Na3YP2O8 (C2/m)

This crystal was built from Na3InP2O8 (C2/m) by replacing In by Y.

How was it computed?
Our DFT code relaxed the cell in r2SCAN, with our DFT code's soft PAW datasets, plane waves to 500 eV, Gaussian smearing of 0.02 eV. That geometry also served for the hybrid HSE06 (our DFT code). A copy was also relaxed with PBEsol (our DFT code).

Computing times, on virtual CPUs of a shared AMD EPYC server
Method | k-points | One run
r2SCAN (our DFT code) | 6×6×4 | 56 s on 1 CPU
PBEsol (our DFT code) | 6×6×4 | 33 s on 1 CPU
r2SCAN+D3(BJ)-ATM (our DFT code) | 6×6×4 | 41 s on 1 CPU
mTASK (VASP) | 6×6×4 | not given
M08-SO (VASP) | 3×3×2 | not given
HSE06 (our DFT code) | 3×3×2 | 48 s on 1 CPU
HSE06+BSE (VASP) | 6×6×4 | not given
One run is the wall time to compute the 14-atom cell from scratch, at fixed geometry with those k-points, plus any analysis of its bands, orbitals and charges, which differs between methods. The time of a method with +BSE in its name includes its semilocal bands and screening, but not the run whose gap it borrows.

The formation energy's elemental references include orthorhombic P.

Where are the atoms?
The crystal is monoclinic (C2/m). Its primitive cell in extended XYZ format, in Å:
14
Lattice="4.4144 -2.799 0.0184 4.4144 2.799 0.0184 0.0082 0 7.0288" pbc="T T T"
O 2.243 0 3.234
O 6.594 0 3.832
O 2.149 0 0.73
O 6.688 0 6.336
O 4.841 -1.255 5.152
O 3.996 1.255 1.913
O 3.996 -1.255 1.913
O 4.841 1.255 5.152
Na 0 0 0
Na 2.79 0 5.573
Na 6.047 0 1.493
P 3.068 0 1.933
P 5.769 0 5.132
Y 0.004 0 3.514

What does the calculation predict?
Property | Method and value
Band gap (eV) | r2SCAN gives 5.61, HSE06 gives 6.69, PBEsol gives 4.78
Formation energy (eV/atom) | r2SCAN gives −2.773, PBEsol gives −2.609
Volume per atom (Å³) | r2SCAN gives 12.41, PBEsol gives 12.49
Mean static permittivity | r2SCAN gives 16.0, PBEsol gives 15.4

In r2SCAN the gap is nearly direct; the valence edge is mainly O p; the conduction edge is mainly Na s and O s. M08-SO typically makes a semiconductor's gap 1.7 eV too wide. The hybrid M08-SO in the program VASP disagrees on the band gap, giving 9.38 eV. Excitons were added by the Bethe-Salpeter equation (HSE06+BSE, in VASP), on PBEsol bands moved rigidly to the gap of HSE06. In tests, such excitons' binding energies lay up to 35% above those of published calculations. The ions are held still. In a polar crystal their screening weakens the real binding, at times severalfold if it is well under 1 eV. The equation's k-mesh and limited bands can put its refractive index 5% off, or 10% near the absorption edge. HSE06's gap is often 1 to 3 eV too narrow in a wide-gap crystal, and about 1 eV in a thin film, which puts the excitons too low by as much, and an index up to 15% too high. In HSE06+BSE, the lowest direct exciton's binding energy is 0.92 eV and the mean refractive index at 589 nm is 1.69. The binding energy counts from the smallest direct gap, and that exciton is dark or weak.

What is known of its stability?
At 0 K, r2SCAN finds no imaginary vibration at the zone centre, though the machine-learned potential SevenNet-0+D3(BJ) finds it unstable, with imaginary vibration in a supercell of 56 atoms (down to 27i cm⁻¹).